Relaxed structures from a DFT study of interstitial Au in AlN (P63mc)

They can include metastable forms and reference structures, such as a clean host or a free molecule. Learned potentials proposed many of the starting structures, and made any amorphous part.

A periodic cell (Al78AuN78, charge +1), relaxed in r2SCAN:
157
Lattice="10.8748 2.6908 4.9791 6.2141 5.3816 -9.9581 -1.5535 8.0724 9.9581" pbc="T T T"
Al 7.802 6.29 -7.472
N 7.803 6.304 -5.564
N 10.861 6.293 -5.558
N 4.687 6.278 -5.539
Al 4.675 4.484 -4.956
Al 7.785 4.492 -4.983
Al 6.239 7.186 -4.955
Al 12.419 7.18 -4.946
Al 9.337 7.099 -4.807
N 9.361 8.95 -4.732
N 7.786 4.485 -3.09
N 6.24 7.187 -3.058
N 14.012 9.858 -3.053
N 4.678 4.481 -3.029
N 12.438 7.171 -3.039
N 15.538 7.174 -3.049
N 9.334 7.08 -2.924
N 7.678 9.911 -2.852
N 10.983 9.905 -2.908
Al 9.338 8.967 -2.568
Al 3.13 3.566 -2.499
Al 6.265 3.558 -2.536
Al 4.672 6.312 -2.519
Al 13.992 6.271 -2.457
Al 15.562 8.966 -2.466
Al 7.76 6.251 -2.426
Al 10.906 6.253 -2.414
Al 6.163 8.956 -2.383
Al 12.484 8.954 -2.404
N 6.292 3.55 -0.652
N 1.494 0.845 -0.636
N 4.67 6.335 -0.633
N 9.323 8.969 -0.599
N 4.643 11.645 -0.559
N 13.975 11.657 -0.581
N 3.146 3.549 -0.528
N 7.747 6.259 -0.538
N 10.901 6.271 -0.525
N 13.999 6.266 -0.543
N 12.465 8.943 -0.518
N 6.19 8.966 -0.509
N 7.766 11.695 -0.517
N 10.892 11.663 -0.537
Al 3.116 1.562 -0.204
Al 4.84 4.568 -0.193
Al 7.803 4.468 0.022
Al 10.876 4.477 0.013
Al 3.108 7.185 0.004
Al 6.219 7.185 0.047
Al 9.319 7.185 -0.014
Al 7.778 9.865 -0.003
Al 10.876 9.851 -0.013
Al 14.002 9.874 0.017
Al 6.183 12.532 0.042
Al 9.35 12.535 0.045
Al 12.436 12.557 0.03
Al 12.448 7.16 0.052
Al 4.641 9.864 0.051
Al 3.262 3.445 1.348
N 3.139 1.654 1.69
N 1.52 4.511 1.72
N 4.767 4.492 1.698
N 0.026 1.802 1.91
N 7.779 4.468 1.918
N 10.86 4.472 1.901
N 3.111 7.16 1.91
N 6.206 7.159 1.934
N 9.312 7.176 1.895
N 4.655 9.864 1.944
N 7.77 9.863 1.907
N 10.872 9.863 1.897
N 13.992 9.882 1.905
N 9.334 12.549 1.932
N 6.206 12.557 1.934
N 12.43 12.56 1.925
N 15.52 12.551 1.93
N 12.446 7.161 1.971
Al 6.221 3.58 2.493
Al 9.319 3.571 2.512
Al 4.661 6.236 2.49
Al 1.537 6.314 2.487
Al 7.771 6.268 2.498
Al 10.845 6.263 2.462
Al 3.111 8.958 2.515
Al 6.221 8.962 2.496
Al 9.321 8.968 2.487
Al 12.432 8.997 2.459
Al 4.659 11.659 2.52
Al 7.772 11.652 2.498
Al 10.881 11.652 2.502
Al 13.971 11.668 2.52
Al 9.329 14.341 2.494
Al 12.425 14.35 2.512
Au 2.686 4.082 3.398
N -0.031 3.605 4.432
N 6.204 3.592 4.404
N 9.319 3.577 4.41
N 4.664 6.242 4.408
N 1.513 6.283 4.438
N 7.766 6.266 4.402
N 10.843 6.259 4.359
N 3.112 8.945 4.418
N 6.229 8.96 4.392
N 9.329 8.963 4.393
N 12.428 9.009 4.354
N 4.668 11.66 4.418
N 7.778 11.66 4.398
N 10.877 11.665 4.403
N 13.972 11.664 4.418
N 12.416 14.356 4.414
Al 12.343 7.229 4.804
Al 7.775 4.476 5.001
Al 10.865 4.476 4.984
Al 3.105 7.145 5.004
Al 6.218 7.173 4.985
Al 9.305 7.174 4.984
Al 1.564 9.849 5.001
Al 4.68 9.852 4.967
Al 7.776 9.865 4.982
Al 10.865 9.88 4.98
Al 9.329 12.559 4.99
Al 12.422 12.562 5.004
Al 13.971 15.242 5.008
Al 4.757 4.509 5.178
Al 1.373 4.55 5.288
N 3.113 7.136 6.896
N -0.014 7.164 6.894
N 6.225 7.182 6.886
N 9.325 7.174 6.886
N 1.561 9.841 6.929
N 4.684 9.847 6.856
N 7.779 9.87 6.881
N 10.87 9.87 6.885
N 9.341 12.553 6.894
N 12.436 12.552 6.908
Al -0.038 8.946 7.44
Al 3.156 8.931 7.426
Al 4.691 6.3 7.54
Al 7.768 6.275 7.479
Al 10.863 6.277 7.478
Al 6.238 8.966 7.472
Al 9.317 8.968 7.48
Al 7.783 11.661 7.47
Al 10.88 11.661 7.486
Al 1.54 6.323 7.563
N 3.179 8.912 9.307
N 6.233 8.96 9.373
N 9.314 8.967 9.381
N 7.786 11.653 9.371
N 10.88 11.662 9.391
Al 9.284 7.179 9.987
Al 4.687 9.848 9.95
Al 7.769 9.864 9.973
Al 10.846 9.878 9.982
N 4.659 9.864 11.855
N 7.766 9.858 11.875
Al 9.312 8.959 12.479

A periodic cell (Al78AuN78, charge -1), relaxed in r2SCAN:
157
Lattice="10.8748 2.6908 4.9791 6.2141 5.3816 -9.9581 -1.5535 8.0724 9.9581" pbc="T T T"
Al 7.708 6.261 -7.385
N 4.646 6.291 -5.58
N 10.862 6.269 -5.61
N 7.73 6.255 -5.505
Al 4.649 4.488 -5.024
Al 9.318 7.167 -5.015
Al 12.41 7.166 -5.041
Al 7.732 4.465 -4.93
Al 6.191 7.166 -4.95
N 4.658 4.5 -3.143
N 6.204 7.179 -3.057
N 9.31 7.176 -3.097
N 12.403 7.184 -3.129
N 15.54 7.195 -3.116
N 7.755 9.881 -3.063
N 10.869 9.889 -3.061
N 13.971 9.867 -3.074
N 7.726 4.462 -3.045
Al 13.969 6.319 -2.577
Al 3.173 3.47 -2.516
Al 6.143 3.475 -2.499
Al 4.657 6.251 -2.499
Al 7.763 6.26 -2.503
Al 10.863 6.274 -2.525
Al 6.213 8.97 -2.484
Al 9.318 8.968 -2.506
Al 12.414 8.967 -2.501
Al 15.517 8.977 -2.492
N 13.971 6.337 -0.707
N 1.549 0.908 -0.597
N 4.658 6.256 -0.593
N 7.792 6.285 -0.605
N 10.885 6.268 -0.612
N 6.217 8.962 -0.587
N 9.331 8.966 -0.604
N 12.424 8.965 -0.598
N 4.687 11.655 -0.585
N 7.801 11.672 -0.602
N 10.852 11.67 -0.579
N 13.961 11.659 -0.581
N 3.058 3.604 -0.521
N 6.253 3.606 -0.507
Al 4.655 4.46 0.024
Al 7.788 4.502 0.008
Al 10.863 4.473 -0.015
Al 6.226 7.149 -0.04
Al 3.113 7.154 -0.006
Al 9.338 7.175 -0.015
Al 12.433 7.17 -0.001
Al 4.67 9.86 -0.006
Al 7.781 9.867 -0.033
Al 10.882 9.862 -0.006
Al 13.97 9.862 0
Al 6.249 12.57 -0.011
Al 12.408 12.561 0.02
Al 9.324 12.466 0.205
Al 2.995 1.803 0.253
N 6.226 7.137 1.847
N -0.025 1.784 1.9
N 1.523 4.49 1.91
N 4.652 4.462 1.923
N 7.783 4.503 1.913
N 10.846 4.473 1.889
N 12.461 7.146 1.9
N 3.107 7.165 1.913
N 9.339 7.175 1.886
N 7.773 9.84 1.855
N 10.908 9.83 1.899
N 4.664 9.857 1.911
N 13.985 9.86 1.902
N 12.428 12.546 1.93
N 15.532 12.549 1.909
N 6.235 12.561 1.887
N 6.345 1.849 2.122
N 2.971 1.854 2.116
N 9.324 12.362 2.112
Al 4.686 6.254 2.449
Al 6.252 8.92 2.399
Al 4.662 11.692 2.423
Al 9.315 14.316 2.372
Al 6.237 3.63 2.549
Al 9.315 3.582 2.487
Al 1.523 6.267 2.457
Al 7.792 6.282 2.482
Al 10.894 6.267 2.477
Al 12.452 8.926 2.486
Al 3.11 8.956 2.478
Al 9.333 8.965 2.472
Al 7.731 11.595 2.55
Al 13.986 11.644 2.496
Al 3.075 3.627 2.558
Al 10.911 11.596 2.563
Al 12.488 14.329 2.57
N 1.511 6.251 4.338
N 4.7 6.252 4.332
N 6.295 8.905 4.259
N 4.65 11.708 4.288
N -0.014 3.572 4.402
N 3.098 3.621 4.446
N 6.216 3.612 4.433
N 9.315 3.583 4.384
N 7.776 6.27 4.383
N 10.863 6.272 4.384
N 3.109 8.961 4.43
N 9.325 8.958 4.373
N 12.431 8.965 4.389
N 7.711 11.621 4.433
N 13.994 11.645 4.404
N 10.902 11.637 4.453
N 12.461 14.32 4.453
Al 1.39 9.923 4.706
Al 4.822 9.918 4.728
Al 3.108 7.036 4.833
Al 9.294 12.553 4.916
Al 1.527 4.478 5.001
Al 4.668 4.486 5.008
Al 7.772 4.486 4.991
Al 10.863 4.48 4.975
Al 6.225 7.166 4.96
Al 9.319 7.168 4.976
Al 12.402 7.179 4.989
Al 7.771 9.834 4.993
Al 10.872 9.838 4.969
Al 12.445 12.535 5.011
Al 14.003 15.254 4.967
Al 3.103 9.02 6.442
N 1.317 9.888 6.51
N 4.901 9.889 6.528
N 3.111 7.129 6.696
N 10.86 9.834 6.846
N 9.281 12.561 6.827
N 0.008 7.173 6.86
N 6.211 7.169 6.867
N 9.312 7.157 6.879
N 7.797 9.839 6.89
N 12.426 12.544 6.917
Al 1.587 6.319 7.449
Al -0.001 8.979 7.424
Al 6.211 8.971 7.445
Al 10.81 11.632 7.368
Al 4.631 6.318 7.465
Al 7.752 6.274 7.476
Al 10.863 6.263 7.478
Al 9.323 8.945 7.476
Al 7.743 11.647 7.455
Au 3.104 9.756 8.514
N 10.782 11.604 9.23
N 9.317 8.945 9.373
N 6.213 8.972 9.383
N 7.763 11.649 9.365
Al 10.86 9.863 9.934
Al 9.306 7.162 9.966
Al 7.776 9.859 9.96
Al 4.764 9.874 10.217
N 3.103 8.872 10.427
N 7.795 9.852 11.87
Al 9.347 8.964 12.446

A periodic cell (Al78AuN78, atomic moments summing to 0.7 μB), relaxed in r2SCAN:
157
Lattice="10.8748 2.6908 4.9791 6.2141 5.3816 -9.9581 -1.5535 8.0724 9.9581" pbc="T T T"
Al 7.742 6.232 -7.386
N 4.662 6.335 -5.601
N 7.735 6.256 -5.503
N 10.906 6.264 -5.481
Al 4.817 4.569 -5.125
Al 9.312 7.189 -5.005
Al 6.21 7.191 -4.929
Al 12.45 7.163 -4.92
Al 3.147 3.61 -3.533
N 4.737 4.524 -3.245
N 7.76 4.471 -3.051
N 9.299 7.182 -3.094
N 7.765 9.871 -3.07
N 10.86 9.873 -3.093
N 13.993 9.891 -3.075
N 6.199 7.172 -3.041
N 12.437 7.169 -3.008
N 15.542 7.175 -3.03
Al 6.188 3.589 -2.475
Al 4.653 6.248 -2.48
Al 7.76 6.275 -2.48
Al 10.829 6.264 -2.535
Al 13.994 6.275 -2.473
Al 6.219 8.97 -2.48
Al 9.317 8.971 -2.494
Al 12.423 9.013 -2.538
Al 15.538 9.003 -2.504
Au 2.432 3.195 -1.478
N 10.816 6.251 -0.654
N 12.422 9.042 -0.661
N 6.195 3.595 -0.565
N 4.663 6.246 -0.575
N 7.759 6.269 -0.574
N 6.224 8.962 -0.582
N 9.329 8.961 -0.584
N 4.656 11.643 -0.557
N 7.775 11.647 -0.567
N 10.875 11.665 -0.568
N 13.973 11.675 -0.555
N 1.562 0.854 -0.515
N 13.998 6.281 -0.506
Al 12.293 7.261 -0.205
Al 7.767 4.479 0.025
Al 10.856 4.478 -0.008
Al 3.107 7.136 0.016
Al 6.212 7.173 0.011
Al 9.304 7.169 0.013
Al 4.67 9.844 -0.005
Al 7.776 9.855 0.013
Al 10.868 9.879 0.013
Al 13.973 9.88 0.005
Al 6.218 12.523 0.026
Al 9.327 12.544 0.027
Al 12.419 12.564 0.031
Al 4.744 4.526 0.2
Al 3.151 1.684 0.267
Al 1.476 4.571 0.259
N 3.176 3.626 0.394
N 12.329 7.293 1.641
N 0.017 1.803 1.94
N 7.794 4.476 1.93
N 10.87 4.475 1.884
N 3.108 7.144 1.913
N 6.227 7.19 1.912
N 9.329 7.166 1.913
N 4.679 9.847 1.884
N 7.782 9.862 1.913
N 10.876 9.873 1.917
N 13.983 9.856 1.91
N 6.221 12.531 1.919
N 9.34 12.543 1.934
N 12.433 12.555 1.934
N 15.526 12.559 1.945
N 3.116 1.663 2.124
N 4.793 4.548 2.096
N 1.443 4.552 2.114
Al 3.119 3.595 2.388
Al 9.342 3.586 2.512
Al 7.774 6.277 2.505
Al 10.912 6.28 2.486
Al 3.146 8.938 2.451
Al 6.236 8.969 2.503
Al 9.33 8.959 2.505
Al 12.426 8.959 2.485
Al 4.69 11.625 2.466
Al 13.981 11.647 2.516
Al 7.781 11.651 2.508
Al 10.885 11.65 2.517
Al 12.436 14.345 2.527
Al 6.268 3.579 2.584
Al 1.535 6.325 2.585
Al 4.689 6.315 2.569
Al 9.361 14.312 2.594
N 3.172 8.933 4.325
N 4.718 11.629 4.349
N 3.104 3.593 4.372
N 9.339 3.584 4.421
N 7.755 6.281 4.405
N 6.229 8.968 4.406
N 9.318 8.969 4.408
N 12.416 8.955 4.406
N 13.982 11.632 4.42
N 7.78 11.654 4.406
N 10.886 11.655 4.42
N 12.444 14.339 4.437
N -0.024 3.59 4.466
N 6.247 3.566 4.472
N 1.552 6.323 4.466
N 4.667 6.303 4.451
N 10.837 6.299 4.458
Al 1.567 9.703 4.795
Al 1.563 4.491 4.972
Al 4.652 4.482 4.955
Al 7.788 4.497 4.998
Al 10.887 4.488 5.024
Al 3.123 7.179 5.034
Al 6.218 7.182 5.019
Al 9.29 7.182 5.018
Al 4.676 9.854 4.986
Al 7.773 9.863 5.003
Al 10.869 9.861 4.993
Al 6.237 12.54 5.015
Al 9.325 12.539 5.002
Al 12.439 12.543 5.006
Al 13.994 15.246 5.007
N 1.615 9.717 6.636
N -0.011 7.184 6.922
N 3.116 7.175 6.925
N 6.209 7.184 6.915
N 9.293 7.18 6.919
N 4.657 9.868 6.891
N 7.762 9.861 6.903
N 10.864 9.866 6.889
N 9.299 12.541 6.881
N 12.433 12.552 6.928
Al 10.839 11.646 7.444
Al 1.553 6.279 7.486
Al 4.659 6.273 7.488
Al 7.753 6.292 7.506
Al 0.025 9.002 7.475
Al 3.107 8.971 7.488
Al 6.206 8.975 7.501
Al 9.315 8.969 7.502
Al 7.753 11.648 7.493
Al 10.825 6.28 7.561
N 10.826 11.631 9.32
N 3.102 8.964 9.411
N 6.2 8.977 9.403
N 9.312 8.967 9.404
N 7.752 11.647 9.385
Al 9.307 7.181 10.009
Al 4.649 9.875 10.003
Al 7.758 9.864 9.991
Al 10.853 9.866 10.008
N 4.665 9.864 11.911
N 7.767 9.861 11.892
Al 9.321 8.972 12.483

A periodic cell (Al78AuN78, charge +2, atomic moments summing to 0.8 μB), relaxed in r2SCAN:
157
Lattice="10.8748 2.6908 4.9791 6.2141 5.3816 -9.9581 -1.5535 8.0724 9.9581" pbc="T T T"
Al 7.741 6.262 -7.492
N 7.724 6.249 -5.595
N 4.645 6.266 -5.554
N 10.906 6.261 -5.588
Al 9.308 7.038 -5.151
Al 4.647 4.478 -4.955
Al 6.186 7.16 -4.984
Al 12.453 7.17 -4.98
Al 9.5 9.07 -3.664
N 11.021 9.948 -3.291
N 9.318 7.169 -3.213
N 7.748 9.858 -3.234
N 4.658 4.479 -3.053
N 7.758 4.476 -3.061
N 6.208 7.17 -3.079
N 12.417 7.192 -3.075
N 15.532 7.169 -3.067
N 14 9.859 -3.062
Al 3.113 3.578 -2.456
Al 6.203 3.576 -2.467
Al 7.736 6.242 -2.492
Al 4.656 6.268 -2.471
Al 10.89 6.293 -2.459
Al 13.977 6.286 -2.468
Al 6.153 8.961 -2.508
Al 12.442 8.982 -2.49
Al 15.534 8.954 -2.471
Au 8.723 8.661 -1.622
N 1.57 0.892 -0.568
N 6.213 3.578 -0.567
N 4.673 6.279 -0.565
N 7.782 6.261 -0.568
N 10.86 6.281 -0.558
N 13.964 6.286 -0.567
N 6.195 8.985 -0.573
N 12.405 8.974 -0.583
N 7.76 11.644 -0.579
N 10.87 11.627 -0.59
N 13.966 11.649 -0.584
N 4.662 11.658 -0.582
N 3.121 3.58 -0.545
Al 3.119 1.782 0.022
Al 4.672 4.485 0.019
Al 7.774 4.455 0.008
Al 10.886 4.468 0.021
Al 3.114 7.19 0.012
Al 6.22 7.176 0.023
Al 12.422 7.182 0.04
Al 4.625 9.876 0.021
Al 13.978 9.86 0.015
Al 9.325 12.534 0.016
Al 6.204 12.562 0.008
Al 12.424 12.557 0.004
Al 1.573 4.478 0.052
Al 9.339 7.018 0.237
N 9.358 8.956 0.194
Al 10.964 9.91 0.16
Al 7.628 9.964 0.218
N -0.008 1.779 1.907
N 3.113 1.79 1.949
N 4.684 4.494 1.944
N 7.79 4.482 1.895
N 10.898 4.472 1.921
N 3.108 7.199 1.901
N 6.245 7.192 1.909
N 12.432 7.174 1.941
N 4.652 9.864 1.917
N 13.991 9.86 1.919
N 6.212 12.549 1.906
N 9.325 12.538 1.914
N 12.426 12.562 1.904
N 15.519 12.558 1.893
N 1.565 4.482 1.973
N 10.951 9.901 2.039
N 9.338 7.082 2.083
N 7.71 9.909 2.055
Al 6.265 3.558 2.442
Al 4.668 6.329 2.448
Al 3.132 3.591 2.472
Al 9.339 3.582 2.5
Al 1.551 6.316 2.462
Al 3.096 8.986 2.513
Al 9.337 8.965 2.459
Al 4.654 11.656 2.507
Al 13.965 11.658 2.497
Al 9.353 14.33 2.467
Al 12.446 14.348 2.496
Al 7.749 6.245 2.563
Al 10.92 6.24 2.582
Al 6.179 8.967 2.563
Al 12.462 8.959 2.566
Al 7.764 11.703 2.565
Al 10.892 11.683 2.554
N 6.311 3.557 4.325
N 4.683 6.37 4.329
N -0.055 3.559 4.351
N 3.149 3.605 4.447
N 9.349 3.581 4.396
N 1.551 6.314 4.366
N 7.749 6.266 4.443
N 3.098 8.981 4.41
N 6.206 8.991 4.439
N 9.322 8.975 4.39
N 4.644 11.655 4.408
N 7.769 11.692 4.443
N 10.879 11.675 4.438
N 13.972 11.664 4.394
N 12.439 14.347 4.397
N 10.903 6.268 4.465
N 12.449 8.954 4.454
Al 1.428 4.533 4.782
Al 4.906 4.62 4.764
Al 7.821 4.473 5.004
Al 10.888 4.468 4.997
Al 3.111 7.195 4.976
Al 6.231 7.217 5.017
Al 9.323 7.186 4.975
Al 1.548 9.874 5.001
Al 4.646 9.871 5.013
Al 7.78 9.877 4.988
Al 10.872 9.866 4.979
Al 6.189 12.533 5.001
Al 9.336 12.553 5.02
Al 12.431 12.564 5.007
Al 13.986 15.245 4.991
N 0.013 7.157 6.889
N 3.114 7.154 6.88
N 6.219 7.189 6.902
N 9.313 7.184 6.877
N 1.56 9.86 6.904
N 4.655 9.863 6.907
N 7.772 9.875 6.89
N 10.867 9.879 6.883
N 9.313 12.585 6.912
N 12.423 12.569 6.902
Al 10.841 6.262 7.431
Al 1.565 6.277 7.473
Al 4.679 6.28 7.465
Al 7.77 6.279 7.472
Al 0.015 8.955 7.487
Al 3.11 8.957 7.484
Al 6.222 8.979 7.479
Al 9.32 8.974 7.47
Al 7.77 11.656 7.483
Al 10.873 11.669 7.482
N 3.107 8.946 9.387
N 6.222 8.964 9.374
N 9.327 8.964 9.373
N 7.777 11.655 9.381
N 10.877 11.663 9.382
Al 9.286 7.175 9.95
Al 4.668 9.846 9.952
Al 7.773 9.86 9.965
Al 10.863 9.879 9.965
N 4.674 9.847 11.845
N 7.777 9.867 11.862
Al 9.319 8.968 12.455

A periodic cell (Al32AuN32, charge +3, atomic moments summing to 1.6 μB), relaxed in r2SCAN:
65
Lattice="7.7677 2.6908 -4.9791 -1.5535 8.0724 -4.9791 7.7677 2.6908 4.9791" pbc="T T T"
N 7.834 9.858 -8.094
N 4.755 9.856 -8.009
Al 6.306 8.955 -7.454
Al 3.208 8.964 -7.444
N 10.951 11.782 -5.68
N 4.717 6.3 -5.606
N 7.795 6.279 -5.611
N 3.155 8.969 -5.551
N 6.267 8.985 -5.565
N 9.377 9.008 -5.612
Al 3.153 7.156 -5.053
Al 9.331 7.212 -5.054
Al 7.822 4.498 -5
Al 6.254 7.199 -4.999
Al 4.707 9.858 -5.001
Al 7.814 9.88 -4.999
Al 10.924 9.889 -5.009
Al 4.683 4.623 -4.866
Al 12.592 12.469 -4.866
N 3.155 7.056 -3.158
N 9.227 7.249 -3.175
N 1.663 4.513 -3.14
N 7.817 4.499 -3.097
N 10.954 4.517 -3.074
N 6.207 7.207 -3.107
N 12.256 7.156 -3.084
N 4.593 9.787 -3.061
N 7.792 9.914 -3.103
N 10.921 9.896 -3.121
N 14.044 9.854 -3.104
N 4.727 4.49 -3.032
Al 3.072 8.754 -2.659
Al 7.743 6.314 -2.55
Al 10.655 6.333 -2.644
Al 3.167 3.583 -2.49
Al 6.285 3.589 -2.487
Al 9.369 3.567 -2.541
Al 0.106 3.68 -2.509
Al 1.595 6.264 -2.52
Al 4.718 6.279 -2.472
Al 6.266 8.99 -2.488
Al 9.343 9.012 -2.545
Al 12.465 8.981 -2.512
Al 12.622 5.468 -1.632
N 9.413 3.571 -0.667
N 11.032 6.232 -0.691
N 7.85 6.315 -0.672
N 9.39 8.961 -0.659
N 1.605 0.899 -0.583
N 3.123 3.596 -0.603
N 4.712 6.306 -0.587
N 6.296 8.961 -0.602
N 6.276 3.616 -0.546
N 13.951 6.236 -0.49
Al 7.92 4.539 -0.159
Al 9.387 7.192 -0.05
Al 3.157 1.813 -0.034
Al 4.654 4.505 -0.037
Al 6.297 7.169 -0.023
Al 7.848 9.852 -0.027
Al 10.874 4.445 0.057
N 8.308 4.711 1.706
N 11.034 4.488 1.903
Au 6.557 3.913 2.101
Al 9.511 3.586 2.519

A periodic cell (Al78AuN78, charge +1), relaxed in r2SCAN:
157
Lattice="10.8748 2.6908 4.9791 6.2141 5.3816 -9.9581 -1.5535 8.0724 9.9581" pbc="T T T"
Al 7.773 6.308 -7.489
N 7.764 6.311 -5.597
N 10.845 6.258 -5.52
Al 4.476 4.586 -5.203
Al 6.206 7.187 -4.981
Al 12.417 7.186 -5.004
Al 9.316 7.183 -4.944
Al 6.031 3.489 -3.641
N 4.542 4.514 -3.304
N 7.813 4.504 -3.255
N 6.211 7.155 -3.073
N 9.314 7.174 -3.053
N 12.403 7.185 -3.097
N 10.872 9.874 -3.077
N 13.964 9.881 -3.091
N 15.528 7.172 -3.007
N 7.755 9.86 -3.044
Al 3.099 3.592 -2.505
Al 4.658 6.239 -2.508
Al 7.772 6.298 -2.475
Al 10.872 6.279 -2.48
Al 13.928 6.257 -2.545
Al 6.205 8.955 -2.47
Al 9.328 8.978 -2.484
Al 12.422 8.975 -2.498
Al 15.526 9.018 -2.54
Au 6.764 3.869 -1.58
N 13.903 6.247 -0.66
N 15.519 9.045 -0.652
N 1.581 0.899 -0.561
N 3.128 3.6 -0.594
N 4.669 6.237 -0.592
N 10.867 6.277 -0.576
N 6.215 8.947 -0.565
N 9.338 8.982 -0.587
N 12.435 8.972 -0.589
N 7.766 11.661 -0.564
N 10.881 11.669 -0.579
N 13.974 11.681 -0.579
N 7.806 6.29 -0.537
N 4.671 11.65 -0.541
Al 3.138 1.808 0.013
Al 1.557 4.483 0.012
Al 10.915 4.492 0.038
Al 6.217 7.148 0.021
Al 3.114 7.157 -0.004
Al 9.345 7.209 0.026
Al 12.401 7.182 0.005
Al 4.667 9.85 0.018
Al 7.779 9.857 -0.007
Al 10.886 9.878 0.004
Al 13.966 9.899 0.004
Al 6.223 12.559 0.025
Al 9.328 12.559 0.001
Al 4.584 4.513 0.177
N 6.182 3.567 0.252
Al 7.949 4.587 0.32
N 0.011 1.814 1.906
N 3.125 1.802 1.913
N 1.541 4.477 1.912
N 10.902 4.484 1.939
N 6.217 7.143 1.916
N 3.1 7.158 1.891
N 9.331 7.192 1.925
N 12.418 7.175 1.904
N 4.66 9.848 1.945
N 7.784 9.851 1.885
N 10.886 9.873 1.903
N 13.99 9.861 1.905
N 12.445 12.549 1.92
N 6.211 12.551 1.949
N 9.322 12.552 1.898
N 15.537 12.555 1.924
N 4.573 4.528 2.055
N 7.872 4.532 2.136
Al 6.21 3.583 2.407
Al 3.067 8.938 2.445
Al 6.251 8.939 2.449
Al 1.549 6.265 2.504
Al 10.876 6.283 2.514
Al 9.343 8.979 2.504
Al 12.43 8.969 2.493
Al 4.654 11.646 2.477
Al 7.795 11.634 2.461
Al 13.991 11.647 2.504
Al 10.882 11.662 2.493
Al 3.07 3.585 2.562
Al 9.387 3.568 2.6
Al 4.644 6.302 2.556
Al 7.79 6.329 2.589
Al 9.302 14.32 2.556
Al 12.456 14.32 2.57
N 3.046 8.915 4.327
N 6.274 8.924 4.334
N -0.01 3.594 4.412
N 3.083 3.583 4.447
N 6.208 3.589 4.373
N 1.535 6.262 4.406
N 4.658 6.308 4.443
N 10.882 6.282 4.407
N 9.335 8.97 4.404
N 12.433 8.964 4.393
N 4.627 11.633 4.446
N 7.803 11.633 4.355
N 13.993 11.647 4.408
N 10.878 11.652 4.393
N 9.356 3.568 4.478
N 7.781 6.3 4.458
N 12.45 14.338 4.458
Al 4.659 9.651 4.776
Al 6.31 12.604 4.812
Al 1.536 4.481 5.018
Al 4.665 4.483 4.97
Al 7.758 4.479 4.96
Al 10.901 4.498 5.001
Al 3.075 7.149 5.007
Al 6.228 7.163 5.025
Al 9.338 7.183 5.016
Al 1.543 9.856 4.966
Al 7.783 9.853 4.983
Al 10.885 9.861 4.992
Al 9.338 12.543 4.998
Al 12.428 12.536 4.982
Al 13.994 15.234 5.034
N 4.631 9.753 6.667
N -0.004 7.175 6.906
N 3.087 7.167 6.902
N 6.209 7.195 6.912
N 9.32 7.184 6.908
N 1.566 9.869 6.871
N 7.755 9.873 6.889
N 10.87 9.857 6.894
N 9.326 12.55 6.897
N 12.409 12.538 6.865
Al 1.542 6.272 7.495
Al 4.657 6.281 7.476
Al 7.76 6.287 7.477
Al 10.868 6.291 7.492
Al 0.024 8.968 7.493
Al 3.111 8.964 7.462
Al 6.186 8.994 7.475
Al 9.313 8.97 7.494
Al 10.872 11.642 7.484
Al 7.798 11.652 7.487
N 3.136 8.982 9.37
N 6.196 8.999 9.392
N 9.306 8.976 9.394
N 10.876 11.646 9.381
N 7.803 11.682 9.432
Al 6.216 7.189 9.973
Al 9.314 7.182 9.978
Al 7.765 9.875 10.006
Al 10.865 9.859 9.982
Al 4.655 9.782 10.147
N 7.773 9.866 11.91
N 4.667 9.762 12.024
Al 9.327 8.961 12.482

A periodic cell (Al32AuN32, charge +1), relaxed in r2SCAN:
65
Lattice="7.7677 2.6908 -4.9791 -1.5535 8.0724 -4.9791 7.7677 2.6908 4.9791" pbc="T T T"
N 7.8 9.902 -8.04
N 4.758 9.93 -7.815
Al 6.305 8.96 -7.418
Au 11.026 12.324 -6.553
N 4.754 6.236 -5.591
N 7.788 6.302 -5.559
N 6.291 8.963 -5.55
N 9.357 9.025 -5.558
N 3.104 8.958 -5.52
Al 3.117 6.993 -5.248
Al 4.76 9.949 -5.214
Al 4.677 4.479 -4.952
Al 0.001 7.192 -4.956
Al 6.242 7.183 -4.95
Al 9.312 7.224 -4.973
Al 7.8 9.906 -4.964
Al 7.769 4.527 -4.944
Al 10.879 9.809 -4.802
N 10.851 11.646 -4.677
Al 12.56 12.605 -4.715
Al 3.061 8.847 -3.646
N 10.825 4.52 -3.269
N 3.111 7.067 -3.301
N 4.69 9.901 -3.257
N 1.533 4.525 -3.066
N 4.67 4.507 -3.065
N 7.785 4.525 -3.058
N 6.206 7.199 -3.056
N 9.305 7.183 -3.083
N 12.433 7.178 -3.078
N 7.751 9.891 -3.073
N 13.993 9.89 -3.084
N 10.877 9.782 -2.873
Al 10.87 11.675 -2.635
Al 0.007 3.613 -2.474
Al 9.344 3.623 -2.49
Al 3.093 3.692 -2.461
Al 1.586 6.32 -2.499
Al 4.64 6.316 -2.502
Al 7.763 6.305 -2.471
Al 10.864 6.292 -2.512
Al 9.258 8.943 -2.473
Al 12.496 8.943 -2.475
Al 6.192 8.987 -2.485
Al 6.235 3.684 -2.449
N 1.491 0.89 -0.581
N 9.331 3.634 -0.563
N 3.106 3.697 -0.595
N 6.217 3.682 -0.584
N 4.634 6.332 -0.58
N 7.753 6.305 -0.58
N 10.854 6.294 -0.551
N 9.246 8.938 -0.614
N 6.208 9.002 -0.556
N 14.012 6.283 -0.535
Al 2.995 1.897 -0.236
Al 4.661 4.533 0.011
Al 7.764 4.535 0.013
Al 6.207 7.204 0
Al 9.285 7.189 0.025
Al 10.769 4.545 0.232
N 7.752 4.518 1.906
N 10.779 4.562 2.131
Al 6.224 3.619 2.478
Al 9.246 3.586 2.534
